Relaxed structures: CdTe

In CdTe, a fraction x of the Cd atoms was replaced by Hg. Every composition used one cell of 8 atoms with 4 of these sites, and the atoms and the lattice relaxed.

CdTe (P42/mnm), relaxed in LDA (our DFT code):
{"group": "P4_2/mnm", "cell": {"a": 7.805, "c": 4.557}, "sites": [["Cd", "4f", 0.1754, 0.1754, 0], ["Te", "4g", 0.1845, 0.8155, 0]]}

CdTe (P42/mnm), relaxed in SCAN+rVV10 (VASP):
{"group": "P4_2/mnm", "cell": {"a": 7.93, "c": 4.616}, "sites": [["Cd", "4f", 0.1759, 0.1759, 0], ["Te", "4g", 0.1843, 0.8157, 0]]}

CdTe (P42/mnm), relaxed in r2SCANh (our DFT code):
{"group": "P4_2/mnm", "cell": {"a": 7.964, "c": 4.657}, "sites": [["Cd", "4f", 0.1744, 0.1744, 0], ["Te", "4g", 0.1859, 0.8141, 0]]}

Cd3HgTe4 (Amm2), relaxed in SCAN+rVV10 (VASP):
{"group": "Amm2", "cell": {"a": 4.613, "b": 11.2, "c": 11.203}, "sites": [["Cd", "2a", 0, 0, 0.824], ["Cd", "4e", 0.5, 0.1762, 0.4997], ["Hg", "2a", 0, 0, 0.1785], ["Te", "2b", 0.5, 0, 0.3144], ["Te", "2b", 0.5, 0, 0.6835], ["Te", "4d", 0, 0.1836, 0.0001]]}

Cd3HgTe4 (Amm2), relaxed in r2SCANh (our DFT code):
{"group": "Amm2", "cell": {"a": 4.652, "b": 11.254, "c": 11.302}, "sites": [["Cd", "2a", 0, 0, 0.8244], ["Cd", "4e", 0.5, 0.1754, 0.5005], ["Hg", "2a", 0, 0, 0.1765], ["Te", "2b", 0.5, 0, 0.3152], ["Te", "2b", 0.5, 0, 0.6848], ["Te", "4d", 0, 0.1848, 0.9991]]}

Cd3HgTe4 (Amm2), relaxed in HSE06 (our DFT code):
{"group": "Amm2", "cell": {"a": 4.651, "b": 11.305, "c": 11.347}, "sites": [["Cd", "2a", 0, 0, 0.8236], ["Cd", "4e", 0.5, 0.1763, 0.5003], ["Hg", "2a", 0, 0, 0.1772], ["Te", "2b", 0.5, 0, 0.3165], ["Te", "2b", 0.5, 0, 0.6832], ["Te", "4d", 0, 0.1831, 0.9994]]}

CdHgTe2 (Pmn21), relaxed in SCAN+rVV10 (VASP):
{"group": "Pmn2_1", "cell": {"a": 4.623, "b": 7.828, "c": 7.954}, "sites": [["Cd", "2a", 0, 0.5765, 0.8212], ["Hg", "2a", 0, 0.9265, 0.1807], ["Te", "2a", 0, 0.5611, 0.1785], ["Te", "2a", 0, 0.9414, 0.8195]]}

CdHgTe2 (Pmn21), relaxed in r2SCANh (our DFT code):
{"group": "Pmn2_1", "cell": {"a": 4.642, "b": 7.983, "c": 7.974}, "sites": [["Cd", "2a", 0, 0.5703, 0.1749], ["Hg", "2a", 0, 0.9301, 0.8237], ["Te", "2a", 0, 0.5679, 0.8156], ["Te", "2a", 0, 0.9305, 0.1858]]}

CdHgTe2 (Pmn21), relaxed in HSE06 (our DFT code):
{"group": "Pmn2_1", "cell": {"a": 4.643, "b": 8.015, "c": 7.994}, "sites": [["Cd", "2a", 0, 0.5688, 0.174], ["Hg", "2a", 0, 0.9318, 0.8247], ["Te", "2a", 0, 0.5704, 0.8155], ["Te", "2a", 0, 0.9289, 0.1857]]}

CdHg3Te4 (Amm2), relaxed in SCAN+rVV10 (VASP):
{"group": "Amm2", "cell": {"a": 4.604, "b": 11.196, "c": 11.152}, "sites": [["Cd", "2a", 0, 0, 0.8229], ["Hg", "2a", 0, 0, 0.1799], ["Hg", "4e", 0.5, 0.1799, 0.4992], ["Te", "2b", 0.5, 0, 0.3166], ["Te", "2b", 0.5, 0, 0.6812], ["Te", "4d", 0, 0.1836, 0.0005]]}

CdHg3Te4 (Amm2), relaxed in r2SCANh (our DFT code):
{"group": "Amm2", "cell": {"a": 4.651, "b": 11.288, "c": 11.256}, "sites": [["Cd", "2a", 0, 0, 0.8216], ["Hg", "2a", 0, 0, 0.1799], ["Hg", "4e", 0.5, 0.1795, 0.5005], ["Te", "2b", 0.5, 0, 0.317], ["Te", "2b", 0.5, 0, 0.6822], ["Te", "4d", 0, 0.1827, 0.9991]]}

CdHg3Te4 (Amm2), relaxed in HSE06 (our DFT code):
{"group": "Amm2", "cell": {"a": 4.651, "b": 11.323, "c": 11.297}, "sites": [["Cd", "2a", 0, 0, 0.8209], ["Hg", "2a", 0, 0, 0.1805], ["Hg", "4e", 0.5, 0.1801, 0.5004], ["Te", "2b", 0.5, 0, 0.3182], ["Te", "2b", 0.5, 0, 0.6808], ["Te", "4d", 0, 0.1816, 0.9994]]}

HgTe (P42/mnm), relaxed in SCAN+rVV10 (VASP):
{"group": "P4_2/mnm", "cell": {"a": 7.891, "c": 4.595}, "sites": [["Hg", "4f", 0.181, 0.181, 0], ["Te", "4g", 0.1818, 0.8182, 0]]}

HgTe (P42/mnm), relaxed in r2SCANh (our DFT code):
{"group": "P4_2/mnm", "cell": {"a": 8.014, "c": 4.633}, "sites": [["Hg", "4f", 0.1798, 0.1798, 0], ["Te", "4g", 0.1811, 0.8189, 0]]}
